Relaxed structures: Ti2N2O

In Ti2N2O, a fraction x of the O atoms was replaced by S. Every composition used one cell of 10 atoms with 2 of these sites, and the atoms and the lattice relaxed.

Ti2N2S (Cmc21), relaxed in PBE (VASP):
{"group": "Cmc2_1", "cell": {"a": 11.477, "b": 5.996, "c": 5.386}, "sites": [["N", "8b", 0.2189, 0.1234, 0.3728], ["S", "4a", 0, 0.2682, 0.8252], ["Ti", "8b", 0.1842, 0.1551, 0.7183]]}
